Relaxed structures: MgSiN2

In MgSiN2, one Mg atom in 8 was replaced by Li, Zn or Au. All runs used one cell of 32 atoms, in which the atoms and the lattice relaxed.

Li substituting for Mg in MgSiN2 (Pna21), 1 in 8, relaxed in PBE (VASP):
32
Lattice="-5.3107 0.0023 -5.0135 5.3133 -0.0016 -5.0162 0.0037 -6.4967 -5.0145" pbc="T T T"
N 0.257 -5.874 -13.307
Mg -0.442 -4.045 -12.589
N -3.25 -5.454 -10.473
N 2.066 -5.481 -10.486
N -0.58 -4.247 -10.467
Mg 0.488 -2.424 -10.083
Si 0.361 -5.688 -10.034
Si -2.284 -4.067 -10.023
Si 3.025 -4.062 -10.033
N 0.273 -5.881 -8.289
N -2.384 -3.866 -8.286
N 2.916 -3.877 -8.287
N 0.585 -2.237 -7.96
N -2.063 -1.017 -7.986
Mg -3.096 -5.713 -7.624
Mg -0.44 -4.052 -7.582
Mg 2.224 -5.721 -7.546
Si -3.011 -2.434 -7.511
Si 2.287 -2.44 -7.525
Si -0.371 -0.809 -7.512
N -2.916 -2.645 -5.789
N 2.377 -2.641 -5.781
N -0.251 -0.613 -5.793
N -0.589 -4.264 -5.459
Mg 0.407 -2.436 -5.077
Li -2.19 -0.798 -5.118
Mg 3.098 -0.793 -5.108
Si 0.383 -5.675 -5.014
N 0.592 -2.238 -2.949
N -2.068 -1.017 -2.881
Si -0.365 -0.815 -2.51
N -0.253 -0.612 -0.769

Zn substituting for Mg in MgSiN2 (Pna21), 1 in 8, relaxed in PBE (VASP):
32
Lattice="-5.3055 -0.0008 -5.0341 5.3052 -0.001 -5.0337 0 -6.4703 -5.035" pbc="T T T"
N 0.255 -5.853 -13.357
Mg -0.449 -4.028 -12.636
N -3.224 -5.484 -10.511
N 2.061 -5.456 -10.539
N -0.579 -4.225 -10.516
Si 0.363 -5.65 -10.068
Si -2.277 -4.048 -10.061
Si 3.029 -4.049 -10.07
Mg 0.47 -2.422 -10.117
N 0.268 -5.852 -8.324
N -2.394 -3.856 -8.319
N 2.909 -3.862 -8.326
N 0.578 -2.231 -7.997
N -2.067 -1.011 -8.045
Mg -3.105 -5.681 -7.626
Mg 2.215 -5.696 -7.591
Mg -0.449 -4.033 -7.606
Si -3.017 -2.414 -7.56
Si -0.385 -0.813 -7.558
Si 2.273 -2.436 -7.549
N -2.891 -2.596 -5.808
N 2.378 -2.629 -5.807
N -0.284 -0.609 -5.808
N -0.576 -4.245 -5.487
Mg 0.429 -2.434 -5.089
Mg 3.095 -0.795 -5.109
Si 0.372 -5.669 -5.031
Zn -2.197 -0.804 -5.038
N 0.586 -2.23 -2.97
N -2.07 -1.011 -2.954
Si -0.363 -0.811 -2.517
N -0.265 -0.618 -0.777

Au substituting for Mg in MgSiN2 (Pna21), 1 in 8, spin-polarized, relaxed in PBE (VASP):
32
Lattice="-5.2875 -0.0002 -5.043 5.3157 -0.0049 -5.0726 0.017 -6.5667 -5.0611" pbc="T T T"
N 0.295 -5.941 -13.434
Mg -0.392 -4.091 -12.686
N 2.11 -5.548 -10.552
N -3.242 -5.404 -10.598
N -0.534 -4.296 -10.561
Mg 0.508 -2.461 -10.154
Si 0.395 -5.748 -10.119
Si -2.225 -4.068 -10.099
Si 3.067 -4.148 -10.102
N 0.287 -5.956 -8.369
N -2.354 -3.922 -8.358
N 2.942 -3.905 -8.363
N -2.025 -1.054 -8.086
N 0.601 -2.287 -8.037
Mg 2.258 -5.786 -7.664
Mg -3.071 -5.763 -7.628
Mg -0.409 -4.11 -7.636
Si -2.978 -2.473 -7.617
Si 2.292 -2.485 -7.568
Si -0.325 -0.834 -7.603
N -2.889 -2.769 -5.876
N -0.128 -0.616 -5.888
N 2.396 -2.661 -5.823
N -0.564 -4.31 -5.504
Mg 3.1 -0.812 -5.176
Si 0.378 -5.725 -5.052
Mg 0.416 -2.457 -5.117
Au -2.464 -0.794 -5.145
N 0.596 -2.258 -2.985
N -2.069 -1.024 -2.811
Si -0.336 -0.823 -2.525
N -0.228 -0.611 -0.782
